Relaxed structures: ZrCo3

In ZrCo3, every Zr atom was replaced by Ti, Hf or Ta. Each began in the structure of ZrCo3, and the atoms and the lattice relaxed within its symmetry.

HfCo3 (Pm-3m), spin-polarized, relaxed in r2SCAN (VASP):
{"group": "Pm-3m", "cell": {"a": 3.697}, "sites": [["Co", "3c", 0, 0.5, 0.5], ["Hf", "1a", 0, 0, 0]]}

TiCo3 (Pm-3m), held on the lattice of ZrCo3, spin-polarized, relaxed in PBEsol (VASP):
{"group": "Pm-3m", "cell": {"a": 3.685}, "sites": [["Co", "3c", 0, 0.5, 0.5], ["Ti", "1a", 0, 0, 0]]}

TiCo3 (Pm-3m), held on the lattice of ZrCo3, spin-polarized, relaxed in r2SCAN (VASP) (doubtful):
{"group": "Pm-3m", "cell": {"a": 3.723}, "sites": [["Co", "3c", 0, 0.5, 0.5], ["Ti", "1a", 0, 0, 0]]}
